Tetragonal CsTlI2Br from first principles

CsTlI2Br was derived from CsTlCl3 (P1) by replacing Cl by Br, then replacing 66.7% of the Br by I in an ordered pattern.

How was it computed?
Structure relaxed by PBE in the program GPAW. Relaxed separately: the machine-learned potential MACE-MPA-0.

Computing times, on virtual CPUs of a shared server
Method | k-points | One run
PBE (GPAW) | 7×7×7 | 3.3 min on 4 CPUs
MACE-MPA-0 | n/a | under 1 s on 1 CPU
One run is the wall time to compute the 5-atom cell from scratch, at fixed geometry with those k-points, plus any analysis of its bands, orbitals and charges, which differs between methods.

A machine-learned potential finds that this structure, once disturbed, distorts and gains at least 13 meV per atom. The density of states is a broadened average over interpolated bands, and can be 20% or more from the value at the Fermi level itself. The formation energy's elemental references include the Br2 molecule and the I2 molecule.

Where are the atoms?
The crystal is tetragonal (P4/mmm). Its primitive cell in extended XYZ format, in Å:
5
Lattice="4.4268 0 4.4268 4.4268 0 -4.4268 0 5.9256 0" pbc="T T T"
I 2.267 2.975 -2.267
I 2.267 2.975 2.16
Br 4.48 0.012 -0.053
Cs 0.053 0.012 -0.053
Tl 4.48 2.975 -0.053

What does the calculation predict?
Property | Method and value
Formation energy (eV/atom) | PBE gives −1.066, MACE-MPA-0 gives −1.101
Volume per atom (Å³) | PBE gives 46.45, MACE-MPA-0 gives 47.30
Bulk modulus (GPa) | MACE-MPA-0 gives 16
Density of states within 0.4 eV of E_F (states/eV per atom) | PBE gives 0.24

It has no band gap in PBE, and the states at the Fermi level are mainly I p, Tl s and Br p. Local-orbital LDA in the program CP2K disagrees on the volume per atom, giving 41.55 Å³.

What is known of its stability?
At 0 K, MACE-MPA-0 finds it unstable, with imaginary vibration at the zone centre (down to 25i cm⁻¹).